Relaxed structures: TiSn2PtSe8

In TiSn2PtSe8, one Sn atom in 6 (site 1 of 2) was replaced by In or Ta. All runs used one cell of 36 atoms, in which the atoms and the lattice relaxed.

TiSn2PtSe8 (P3m1), relaxed in r2SCAN+rVV10:
{"group": "P3m1", "cell": {"a": 3.736, "c": 23.96}, "sites": [["Pt", "1a", 0, 0, 0.4946], ["Se", "1b", "1/3", "2/3", 0.0722], ["Se", "1b", "1/3", "2/3", 0.3204], ["Se", "1b", "1/3", "2/3", 0.5487], ["Se", "1b", "1/3", "2/3", 0.807], ["Se", "1c", "2/3", "1/3", 0.2], ["Se", "1c", "2/3", "1/3", 0.4407], ["Se", "1c", "2/3", "1/3", 0.6729], ["Se", "1c", "2/3", "1/3", 0.9382], ["Sn", "1a", 0, 0, 0.0052], ["Sn", "1a", 0, 0, 0.74], ["Ti", "1a", 0, 0, 0.2602]]}

TiSn2PtSe8 (P3m1), relaxed in rVV10:
{"group": "P3m1", "cell": {"a": 3.826, "c": 23.352}, "sites": [["Pt", "1a", 0, 0, 0.4952], ["Se", "1b", "1/3", "2/3", 0.0754], ["Se", "1b", "1/3", "2/3", 0.3233], ["Se", "1b", "1/3", "2/3", 0.5516], ["Se", "1b", "1/3", "2/3", 0.8092], ["Se", "1c", "2/3", "1/3", 0.1994], ["Se", "1c", "2/3", "1/3", 0.4392], ["Se", "1c", "2/3", "1/3", 0.668], ["Se", "1c", "2/3", "1/3", 0.9344], ["Sn", "1a", 0, 0, 0.0049], ["Sn", "1a", 0, 0, 0.7389], ["Ti", "1a", 0, 0, 0.2606]]}

In substituting for Sn (site 1 of 2) in TiSn2PtSe8 (P3m1), 1 in 6, spin-polarized, relaxed in r2SCAN+rVV10:
{"group": "P31m", "cell": {"a": 6.48, "c": 23.498}, "sites": [["In", "1a", 0, 0, 0.9926], ["Pt", "1a", 0, 0, 0.5074], ["Pt", "2b", "1/3", "2/3", 0.5074], ["Se", "3c", 0, 0.3334, 0.562], ["Se", "3c", 0, 0.3337, 0.8014], ["Se", "3c", 0, 0.3339, 0.3286], ["Se", "3c", 0, 0.3393, 0.0607], ["Se", "3c", 0, 0.6627, 0.9233], ["Se", "3c", 0, 0.6667, 0.4523], ["Se", "3c", 0, 0.6669, 0.6793], ["Se", "3c", 0, 0.6674, 0.192], ["Sn", "1a", 0, 0, 0.2601], ["Sn", "2b", "1/3", "2/3", 0.2597], ["Sn", "2b", "1/3", "2/3", 0.9919], ["Ti", "1a", 0, 0, 0.7413], ["Ti", "2b", "1/3", "2/3", 0.7409]]}

In substituting for Sn (site 1 of 2) in TiSn2PtSe8 (P3m1), 1 in 6, spin-polarized, relaxed in rVV10:
{"group": "P31m", "cell": {"a": 6.632, "c": 23.127}, "sites": [["In", "1a", 0, 0, 0.9952], ["Pt", "1a", 0, 0, 0.5046], ["Pt", "2b", "1/3", "2/3", 0.5045], ["Se", "3c", 0, 0.3334, 0.5609], ["Se", "3c", 0, 0.3338, 0.8025], ["Se", "3c", 0, 0.3344, 0.3319], ["Se", "3c", 0, 0.3382, 0.0659], ["Se", "3c", 0, 0.6634, 0.9236], ["Se", "3c", 0, 0.6668, 0.4478], ["Se", "3c", 0, 0.667, 0.6778], ["Se", "3c", 0, 0.6679, 0.1893], ["Sn", "1a", 0, 0, 0.2604], ["Sn", "2b", "1/3", "2/3", 0.2597], ["Sn", "2b", "1/3", "2/3", 0.9946], ["Ti", "1a", 0, 0, 0.7414], ["Ti", "2b", "1/3", "2/3", 0.7406]]}

Ta substituting for Sn (site 1 of 2) in TiSn2PtSe8 (P3m1), 1 in 6, relaxed in r2SCAN+rVV10:
{"group": "P31m", "cell": {"a": 6.475, "c": 23.759}, "sites": [["Pt", "1a", 0, 0, 0.5058], ["Pt", "2b", "1/3", "2/3", 0.5058], ["Se", "3c", 0, 0.3262, 0.0612], ["Se", "3c", 0, 0.3333, 0.5602], ["Se", "3c", 0, 0.3333, 0.8009], ["Se", "3c", 0, 0.3334, 0.3264], ["Se", "3c", 0, 0.6665, 0.6796], ["Se", "3c", 0, 0.6667, 0.4513], ["Se", "3c", 0, 0.6669, 0.1913], ["Se", "3c", 0, 0.6952, 0.9293], ["Sn", "1a", 0, 0, 0.2588], ["Sn", "2b", "1/3", "2/3", 0.2587], ["Sn", "2b", "1/3", "2/3", 0.9893], ["Ta", "1a", 0, 0, 0.0055], ["Ti", "1a", 0, 0, 0.7401], ["Ti", "2b", "1/3", "2/3", 0.7407]]}

Ta substituting for Sn (site 1 of 2) in TiSn2PtSe8 (P3m1), 1 in 6, relaxed in rVV10:
{"group": "P31m", "cell": {"a": 6.625, "c": 23.314}, "sites": [["Pt", "1a", 0, 0, 0.505], ["Pt", "2b", "1/3", "2/3", 0.505], ["Se", "3c", 0, 0.3231, 0.0643], ["Se", "3c", 0, 0.333, 0.3316], ["Se", "3c", 0, 0.3333, 0.5611], ["Se", "3c", 0, 0.3334, 0.8009], ["Se", "3c", 0, 0.6664, 0.6768], ["Se", "3c", 0, 0.6665, 0.1904], ["Se", "3c", 0, 0.6666, 0.4485], ["Se", "3c", 0, 0.7022, 0.9268], ["Sn", "1a", 0, 0, 0.2605], ["Sn", "2b", "1/3", "2/3", 0.2607], ["Sn", "2b", "1/3", "2/3", 0.9878], ["Ta", "1a", 0, 0, 0.0079], ["Ti", "1a", 0, 0, 0.7391], ["Ti", "2b", "1/3", "2/3", 0.7399]]}
